Relaxed structures: HfVO4

In HfVO4, the spins of the V atoms were started parallel, alternating in sign from one plane of V to the next, or absent. Indices refer to the conventional cell of the ordered crystal (Pc). The atoms, the lattice and the sizes of the moments relaxed in each state.

HfVO4 (Pc), spins ferromagnetic, relaxed in PBEsol:
{"group": "Pc", "cell": {"a": 4.893, "b": 4.857, "c": 5.298, "beta": 96.52}, "sites": [["Hf", "2a", 0.7032, 0.2844, 0.2871], ["O", "2a", 0.0914, 0.0407, 0.3636], ["O", "2a", 0.439, 0.4477, 0.9579], ["O", "2a", 0.5738, 0.0691, 0.6061], ["O", "2a", 0.9527, 0.4604, 0.6097], ["V", "2a", 0.2399, 0.2259, 0.6756]]}

HfVO4 (Pc), spins alternating (001) planes, relaxed in PBEsol:
{"group": "Pc", "cell": {"a": 4.861, "b": 4.884, "c": 5.311, "beta": 96.18}, "sites": [["Hf", "2a", 0.7067, 0.2829, 0.2856], ["O", "2a", 0.0826, 0.0413, 0.3619], ["O", "2a", 0.4442, 0.4451, 0.9583], ["O", "2a", 0.5684, 0.0682, 0.6023], ["O", "2a", 0.9549, 0.4552, 0.6109], ["V", "2a", 0.2432, 0.226, 0.681]]}

HfVO4 (Pc), no spin, relaxed in PBEsol:
{"group": "Pc", "cell": {"a": 4.915, "b": 4.814, "c": 5.303, "beta": 96.76}, "sites": [["Hf", "2a", 0.7003, 0.2854, 0.2886], ["O", "2a", 0.0981, 0.036, 0.366], ["O", "2a", 0.435, 0.4483, 0.958], ["O", "2a", 0.5775, 0.073, 0.6115], ["O", "2a", 0.9512, 0.465, 0.6076], ["V", "2a", 0.2378, 0.2279, 0.6684]]}
